Crystal record: ScCuO3 (Pbcm)

This crystal was derived from YCuO3 (Pbcm) by replacing Y by Sc.

How was it computed?
r2SCAN: meta-GGA DFT (VASP), gave the structure
HSE06: hybrid DFT (VASP), at the r2SCAN geometry
PBEsol: plane-wave DFT (VASP), relaxed for itself

Computing times, on virtual CPUs of a shared Intel Xeon server
Method | k-points | One run
r2SCAN (VASP) | 6×2×4 | 2.9 min on 8 CPUs
PBEsol (VASP) | 6×2×4 | 52 s on 8 CPUs
LAK (VASP) | 6×2×4 | 8.9 min on 4 CPUs
HSE06 (VASP) | 3×1×2 | 5.5 min on 6 CPUs
One run is the wall time to compute the 20-atom cell from scratch, at fixed geometry with those k-points, plus any analysis of its bands, orbitals and charges, which differs between methods.

A machine-learned potential finds that this structure, once disturbed, distorts and gains at least 21 meV per atom. Optical values are for the mean permittivity over polarisations, from direct transitions, broadened by 0.1 eV or more, and lack excitons, local fields and phonons. They have a k-mesh of their own (10×4×6), which can leave them a few per cent off. For HSE06 they come from the transitions of r2SCAN, all moved by the difference between the direct gaps, which can jump by a few tenths of an eV where that gap changes its k-point or its bands. The onset of absorption is not the band gap. In tests on known crystals, it was typically 23% too low in PBEsol and 8% too low in r2SCAN, but 9% too high with the hybrid HSE06.

Where are the atoms?
The crystal is orthorhombic (Pbcm). Its primitive cell in extended XYZ format, in Å:
20
Lattice="3.4667 0 0 0 12.0071 0 0 0 5.1287" pbc="T T T"
O 1.082 9.005 2.564
O 2.384 3.002 2.564
O 2.384 3.002 0
O 1.082 9.005 0
O 0.849 0.937 0.027
O 2.618 11.07 5.102
O 2.618 11.07 2.591
O 0.849 0.937 2.537
O 0.849 5.066 5.102
O 2.618 6.941 0.027
O 2.618 6.941 2.537
O 0.849 5.066 2.591
Cu 1.466 3.916 3.847
Cu 2.001 8.091 1.282
Cu 1.466 2.088 1.282
Cu 2.001 9.92 3.847
Sc 0.854 6.905 3.847
Sc 2.612 5.102 1.282
Sc 0.854 11.106 1.282
Sc 2.612 0.901 3.847

What does the calculation predict?
Property | r2SCAN | HSE06 | PBEsol
Band gap (eV) | 1.22 | 2.40 | 0.95
Formation energy (eV/atom) | −2.196 | n/a | −2.036
Volume per atom (Å³) | 10.67 | n/a | 10.54
Onset of strong absorption (10 per μm), in eV | 1.73 | 2.91 | 1.46

In r2SCAN the gap is indirect; the valence edge is mainly O p; the conduction edge is mainly Cu d and O p.

What is known of its stability?
At 0 K, the machine-learned potential MACE-MPA-0 finds it unstable, with imaginary vibration at the zone centre (down to 141i cm⁻¹).